Relaxed structures: Be12Nb

One point defect at a time was put into Be12Nb: Be vacancy (10-fold site); Nb vacancy; Be-on-Nb antisite. The perfect cell has 52 atoms. Its lattice was held, and the atoms relaxed.

Be12Nb (I4/mmm), relaxed in r2SCAN:
{"group": "I4/mmm", "cell": {"a": 7.332, "c": 4.186}, "sites": [["Be", "8f", 0.25, 0.25, 0.25], ["Be", "8i", 0, 0.3523, 0], ["Be", "8j", 0, 0.2175, 0.5], ["Nb", "2a", 0, 0, 0]]}

Be12Nb (I4/mmm), relaxed in PBEsol:
{"group": "I4/mmm", "cell": {"a": 7.298, "c": 4.176}, "sites": [["Be", "8f", 0.25, 0.25, 0.25], ["Be", "8i", 0, 0.352, 0], ["Be", "8j", 0, 0.2172, 0.5], ["Nb", "2a", 0, 0, 0]]}

Be12Nb (I4/mmm), relaxed in r2SCAN+D3(BJ)+SOC:
{"group": "I4/mmm", "cell": {"a": 7.274, "c": 4.147}, "sites": [["Be", "8f", 0.25, 0.25, 0.25], ["Be", "8i", 0, 0.3526, 0], ["Be", "8j", 0, 0.218, 0.5], ["Nb", "2a", 0, 0, 0]]}

A neutral Be vacancy (10-fold site) in Be12Nb (I4/mmm), 52-atom cell, relaxed in r2SCAN:
{"group": "C2/m", "cell": {"a": 13.327, "b": 10.369, "c": 8.373, "beta": 128.92}, "sites": [["Be", "2a", 0, 0, 0], ["Be", "2b", 0, 0.5, 0], ["Be", "2c", 0, 0, 0.5], ["Be", "4e", 0.25, 0.25, 0], ["Be", "4f", 0.25, 0.25, 0.5], ["Be", "4i", 0.0008, 0, 0.7507], ["Be", "4i", 0.0018, 0.5, 0.7482], ["Be", "8j", 0.072, 0.3251, 0.2057], ["Be", "8j", 0.0737, 0.1773, 0.4499], ["Be", "8j", 0.0737, 0.1769, 0.9465], ["Be", "8j", 0.0764, 0.3233, 0.704], ["Be", "8j", 0.1389, 0.3923, 0.521], ["Be", "8j", 0.14, 0.1102, 0.2657], ["Be", "8j", 0.1411, 0.3923, 0.0137], ["Be", "8j", 0.1424, 0.1083, 0.7667], ["Be", "8j", 0.2494, 0.2491, 0.2494], ["Nb", "4i", 0.2459, 0, 0.1229], ["Nb", "4i", 0.2482, 0.5, 0.3784]]}

A neutral Be vacancy (10-fold site) in Be12Nb (I4/mmm), 52-atom cell, relaxed in PBEsol:
{"group": "C2/m", "cell": {"a": 13.277, "b": 10.321, "c": 8.352, "beta": 128.98}, "sites": [["Be", "2a", 0, 0, 0], ["Be", "2b", 0, 0.5, 0], ["Be", "2c", 0, 0, 0.5], ["Be", "4e", 0.25, 0.25, 0], ["Be", "4f", 0.25, 0.25, 0.5], ["Be", "4i", 0.0008, 0, 0.7506], ["Be", "4i", 0.0018, 0.5, 0.7482], ["Be", "8j", 0.0721, 0.3252, 0.2065], ["Be", "8j", 0.0738, 0.1767, 0.9464], ["Be", "8j", 0.0738, 0.1774, 0.4501], ["Be", "8j", 0.0764, 0.3238, 0.7036], ["Be", "8j", 0.1392, 0.3926, 0.5213], ["Be", "8j", 0.1402, 0.1099, 0.266], ["Be", "8j", 0.1412, 0.3924, 0.0137], ["Be", "8j", 0.1426, 0.1081, 0.7667], ["Be", "8j", 0.2493, 0.249, 0.2492], ["Nb", "4i", 0.2456, 0, 0.1222], ["Nb", "4i", 0.2481, 0.5, 0.3779]]}

A neutral Nb vacancy in Be12Nb (I4/mmm), 52-atom cell, relaxed in r2SCAN:
{"group": "I4/mmm", "cell": {"a": 10.369, "c": 8.373}, "sites": [["Be", "8h", 0.1744, 0.1744, 0], ["Be", "8h", 0.1747, 0.1747, 0.5], ["Be", "16k", 0.1763, 0.3237, 0.25], ["Be", "16l", 0.1105, 0.3894, 0.5], ["Be", "16m", 0.1069, 0.1069, 0.2493], ["Be", "16n", 0, 0.2475, 0.3742], ["Be", "16n", 0, 0.2544, 0.1253], ["Nb", "2b", 0, 0, 0.5], ["Nb", "4d", 0, 0.5, 0.25]]}

A neutral Nb vacancy in Be12Nb (I4/mmm), 52-atom cell, relaxed in PBEsol:
{"group": "I4/mmm", "cell": {"a": 10.321, "c": 8.352}, "sites": [["Be", "8h", 0.174, 0.174, 0], ["Be", "8h", 0.1747, 0.1747, 0.5], ["Be", "16k", 0.1761, 0.3239, 0.25], ["Be", "16l", 0.1103, 0.3896, 0.5], ["Be", "16m", 0.1068, 0.1068, 0.2492], ["Be", "16n", 0, 0.2475, 0.3743], ["Be", "16n", 0, 0.2546, 0.1254], ["Nb", "2b", 0, 0, 0.5], ["Nb", "4d", 0, 0.5, 0.25]]}

A neutral Be-on-Nb antisite in Be12Nb (I4/mmm), 52-atom cell, relaxed in r2SCAN:
{"group": "Imm2", "cell": {"a": 8.373, "b": 10.369, "c": 10.369}, "sites": [["Be", "2a", 0, 0, 0.9607], ["Be", "4c", 0.1248, 0, 0.7487], ["Be", "4c", 0.1253, 0, 0.2552], ["Be", "4c", 0.1257, 0.5, 0.2531], ["Be", "4c", 0.1265, 0.5, 0.7478], ["Be", "4d", 0, 0.1104, 0.611], ["Be", "4d", 0, 0.1108, 0.3899], ["Be", "4d", 0, 0.1755, 0.1769], ["Be", "4d", 0, 0.177, 0.8235], ["Be", "4d", 0, 0.325, 0.6754], ["Be", "4d", 0, 0.3255, 0.3256], ["Be", "4d", 0, 0.3886, 0.1108], ["Be", "4d", 0, 0.3892, 0.8905], ["Be", "8e", 0.1249, 0.2525, 0.0004], ["Be", "8e", 0.1264, 0.2532, 0.5003], ["Be", "8e", 0.247, 0.1058, 0.8943], ["Be", "8e", 0.2477, 0.1059, 0.1068], ["Be", "8e", 0.2492, 0.3237, 0.1761], ["Be", "8e", 0.2496, 0.1758, 0.3247], ["Nb", "2b", 0, 0.5, 0.5009], ["Nb", "4c", 0.2498, 0, 0.5006]]}

A neutral Be-on-Nb antisite in Be12Nb (I4/mmm), 52-atom cell, relaxed in PBEsol:
{"group": "Imm2", "cell": {"a": 8.352, "b": 10.321, "c": 10.321}, "sites": [["Be", "2a", 0, 0, 0.9583], ["Be", "4c", 0.1249, 0, 0.7485], ["Be", "4c", 0.1255, 0, 0.2555], ["Be", "4c", 0.1256, 0.5, 0.2532], ["Be", "4c", 0.1264, 0.5, 0.748], ["Be", "4d", 0, 0.1102, 0.6107], ["Be", "4d", 0, 0.1106, 0.3903], ["Be", "4d", 0, 0.1755, 0.1769], ["Be", "4d", 0, 0.177, 0.8236], ["Be", "4d", 0, 0.3251, 0.6754], ["Be", "4d", 0, 0.3256, 0.3258], ["Be", "4d", 0, 0.389, 0.1107], ["Be", "4d", 0, 0.3896, 0.8907], ["Be", "8e", 0.125, 0.2528, 0.0005], ["Be", "8e", 0.1263, 0.2532, 0.5003], ["Be", "8e", 0.2469, 0.1059, 0.8943], ["Be", "8e", 0.2478, 0.106, 0.1069], ["Be", "8e", 0.2492, 0.3238, 0.176], ["Be", "8e", 0.2496, 0.1757, 0.3249], ["Nb", "2b", 0, 0.5, 0.5009], ["Nb", "4c", 0.2497, 0, 0.5007]]}

A neutral Be-on-Nb antisite in Be12Nb (I4/mmm), 52-atom cell, relaxed in r2SCAN+D3(BJ)+SOC:
{"group": "Imm2", "cell": {"a": 8.295, "b": 10.287, "c": 10.287}, "sites": [["Be", "2a", 0, 0, 0.9709], ["Be", "4c", 0.1246, 0, 0.7488], ["Be", "4c", 0.1252, 0, 0.2544], ["Be", "4c", 0.1259, 0.5, 0.253], ["Be", "4c", 0.1264, 0.5, 0.7475], ["Be", "4d", 0, 0.1105, 0.6113], ["Be", "4d", 0, 0.1108, 0.3894], ["Be", "4d", 0, 0.1754, 0.1763], ["Be", "4d", 0, 0.1766, 0.8239], ["Be", "4d", 0, 0.3248, 0.6755], ["Be", "4d", 0, 0.3251, 0.3252], ["Be", "4d", 0, 0.3886, 0.1108], ["Be", "4d", 0, 0.389, 0.89], ["Be", "8e", 0.1248, 0.2524, 0.0002], ["Be", "8e", 0.1263, 0.2531, 0.5002], ["Be", "8e", 0.247, 0.1059, 0.8943], ["Be", "8e", 0.2471, 0.1058, 0.1063], ["Be", "8e", 0.2494, 0.3236, 0.1763], ["Be", "8e", 0.2496, 0.176, 0.3242], ["Nb", "2b", 0, 0.5, 0.5006], ["Nb", "4c", 0.2498, 0, 0.5004]]}
